Relaxed structures: MgSnN2

Films of MgSnN2 with (110) faces were cut to different thicknesses. Each has the bulk's composition, and bare surfaces. The in-plane lattice was held at the bulk's, and all atoms relaxed.

The (110) surface of MgSnN2 (I-42d), 3.4 Å film, relaxed in HSE06 (VASP):
8
Lattice="5.8632 -0.0044 0 -1.899 5.5471 0 0 0 14.7321" pbc="T T F"
N 2.085 4.783 6.455
N 0.185 1.983 6.659
Sn 5.694 0.044 6.797
Mg 1.904 2.888 6.88
Mg 2.854 0.114 7.852
Sn 4.745 2.817 7.935
N -0.764 4.756 8.073
N 3.035 2.01 8.277

The (110) surface of MgSnN2 (I-42d), 3.4 Å film, relaxed in PBEsol (VASP):
8
Lattice="5.8739 -0.0001 0 -1.8984 5.5587 0 0 0 14.7321" pbc="T T F"
N 2.076 4.807 6.433
N 0.19 1.988 6.639
Sn 5.712 0.033 6.779
Mg 1.917 2.9 6.871
Mg 2.866 0.121 7.861
Sn 4.763 2.812 7.953
N -0.76 4.767 8.093
N 3.025 2.028 8.299

The (110) surface of MgSnN2 (I-42d), 3.4 Å film, relaxed in r2SCAN (VASP):
8
Lattice="5.8775 -0.0068 0 -1.9059 5.5599 0 0 0 14.7321" pbc="T T F"
N 2.073 4.8 6.453
N 0.187 1.99 6.644
Sn 5.718 0.028 6.774
Mg 1.911 2.897 6.87
Mg 2.864 0.117 7.862
Sn 4.765 2.808 7.958
N -0.766 4.77 8.088
N 3.026 2.02 8.279

The (110) surface of MgSnN2 (I-42d), 5.1 Å film, relaxed in HSE06 (VASP):
12
Lattice="5.8632 -0.0044 0 -1.899 5.5471 0 0 0 16.4406" pbc="T T F"
N 2.02 4.768 6.473
N 0.073 2.003 6.559
Mg 1.909 2.798 6.6
Sn 5.663 0.029 6.716
N 3.017 2.041 8.245
Sn -0.923 2.754 8.22
N -0.873 4.804 8.195
Mg 1.062 5.524 8.22
Sn 1.885 2.95 9.725
Mg 5.814 0.056 9.841
N 0.11 2.055 9.882
N 2.087 4.862 9.968

The (110) surface of MgSnN2 (I-42d), 5.1 Å film, relaxed in PBEsol (VASP):
12
Lattice="5.8739 -0.0001 0 -1.8984 5.5587 0 0 0 16.4406" pbc="T T F"
N 0.07 2.021 6.532
N 2.017 4.787 6.461
Mg 1.922 2.805 6.601
Sn 5.676 0.035 6.703
N 3.023 2.037 8.241
Sn -0.917 2.756 8.22
N -0.861 4.819 8.2
Mg 1.079 5.53 8.22
Sn 1.891 2.956 9.738
Mg 5.828 0.054 9.84
N 0.098 2.059 9.909
N 2.085 4.882 9.98

The (110) surface of MgSnN2 (I-42d), 5.1 Å film, relaxed in r2SCAN (VASP):
12
Lattice="5.8775 -0.0068 0 -1.9059 5.5599 0 0 0 16.4406" pbc="T T F"
N 0.073 2.02 6.543
N 2.015 4.779 6.478
Mg 1.917 2.803 6.599
Sn 5.684 0.026 6.694
N 3.018 2.037 8.238
Sn -0.924 2.76 8.22
N -0.873 4.822 8.202
Mg 1.066 5.533 8.22
Sn 1.892 2.949 9.746
Mg 5.831 0.05 9.841
N 0.098 2.054 9.898
N 2.086 4.879 9.963

The (110) surface of MgSnN2 (I-42d), 6.8 Å film, relaxed in HSE06 (VASP):
16
Lattice="5.8632 -0.0044 0 -1.899 5.5471 0 0 0 18.1491" pbc="T T F"
N 2.035 4.804 6.461
N 0.092 2.029 6.592
Mg 1.916 2.843 6.644
Sn 5.675 0.056 6.748
Mg 1.048 5.543 8.117
N 3.008 2.077 8.223
Sn -0.918 2.771 8.222
N -0.88 4.824 8.21
N 0.076 2.079 9.926
Sn 2.014 2.769 9.927
N 2.051 4.822 9.939
Mg -1.883 5.545 10.033
Sn 2.743 0.058 11.402
Mg 4.848 2.84 11.505
N 3.023 2.026 11.557
N -0.897 4.806 11.688

The (110) surface of MgSnN2 (I-42d), 6.8 Å film, relaxed in PBEsol (VASP):
16
Lattice="5.8739 -0.0001 0 -1.8984 5.5587 0 0 0 18.1491" pbc="T T F"
N 2.031 4.821 6.449
N 0.086 2.047 6.564
Mg 1.925 2.848 6.637
Sn 5.687 0.06 6.738
Mg 1.061 5.553 8.121
N 3.013 2.073 8.212
Sn -0.915 2.773 8.221
N -0.871 4.839 8.219
N 0.076 2.073 9.937
Sn 2.022 2.773 9.928
N 2.066 4.839 9.93
Mg -1.876 5.553 10.028
Sn 2.75 0.06 11.411
Mg 4.862 2.847 11.513
N 3.023 2.046 11.585
N -0.906 4.821 11.7

The (110) surface of MgSnN2 (I-42d), 6.8 Å film, relaxed in r2SCAN (VASP):
16
Lattice="5.8775 -0.0068 0 -1.9059 5.5599 0 0 0 18.1491" pbc="T T F"
N 2.03 4.813 6.464
N 0.09 2.044 6.575
Mg 1.923 2.845 6.635
Sn 5.697 0.052 6.728
Mg 1.052 5.553 8.12
N 3.007 2.072 8.212
Sn -0.923 2.774 8.22
N -0.881 4.841 8.219
N 0.068 2.075 9.937
Sn 2.016 2.771 9.929
N 2.058 4.838 9.93
Mg -1.887 5.557 10.029
Sn 2.758 0.055 11.421
Mg 4.861 2.842 11.515
N 3.029 2.041 11.574
N -0.909 4.817 11.685

The (110) surface of MgSnN2 (I-42d), 8.5 Å film, relaxed in HSE06 (VASP):
20
Lattice="5.8632 -0.0044 0 -1.899 5.5471 0 0 0 19.8577" pbc="T T F"
N 2.004 4.784 6.457
N 0.07 2.01 6.596
Sn 5.644 0.038 6.722
Mg 1.895 2.822 6.657
Mg 1.033 5.519 8.148
N 2.991 2.058 8.243
Sn -0.933 2.752 8.234
N -0.902 4.805 8.185
N 0.048 2.083 9.941
Sn 2.002 2.757 9.929
N 2.009 4.824 9.917
Mg -1.876 5.53 9.929
N 2.983 2.047 11.615
Sn 1.059 5.536 11.623
Mg -0.925 2.781 11.71
N -0.875 4.843 11.672
Sn 5.752 0.189 13.136
Mg 1.906 2.837 13.201
N 2.085 4.827 13.262
N 0.085 2.1 13.4

The (110) surface of MgSnN2 (I-42d), 8.5 Å film, relaxed in PBEsol (VASP):
20
Lattice="5.8739 -0.0001 0 -1.8984 5.5587 0 0 0 19.8577" pbc="T T F"
N 2 4.803 6.441
N 0.065 2.029 6.566
Mg 1.905 2.829 6.648
Sn 5.655 0.044 6.711
Mg 1.046 5.532 8.144
N 2.996 2.057 8.232
Sn -0.929 2.755 8.232
N -0.891 4.82 8.189
Sn 2.009 2.764 9.929
N 2.023 4.842 9.906
Mg -1.872 5.54 9.929
N 0.048 2.079 9.951
N 2.997 2.059 11.626
Sn 1.068 5.548 11.626
Mg -0.921 2.781 11.713
N -0.874 4.844 11.669
Sn 5.761 0.193 13.147
Mg 1.914 2.842 13.21
N 2.077 4.842 13.292
N 0.076 2.114 13.416

The (110) surface of MgSnN2 (I-42d), 8.5 Å film, relaxed in r2SCAN (VASP):
20
Lattice="5.8775 -0.0068 0 -1.9059 5.5599 0 0 0 19.8577" pbc="T T F"
N 2.002 4.796 6.458
N 0.07 2.028 6.577
Mg 1.903 2.827 6.645
Sn 5.668 0.037 6.703
Mg 1.04 5.535 8.145
N 2.993 2.058 8.231
Sn -0.934 2.759 8.232
N -0.898 4.825 8.193
Sn 2.006 2.762 9.929
N 2.017 4.841 9.907
Mg -1.883 5.544 9.929
N 0.042 2.08 9.951
N 2.992 2.056 11.627
Sn 1.059 5.546 11.625
Mg -0.93 2.781 11.713
N -0.885 4.844 11.665
Sn 5.768 0.178 13.155
Mg 1.911 2.838 13.212
N 2.075 4.831 13.28
N 0.08 2.109 13.4
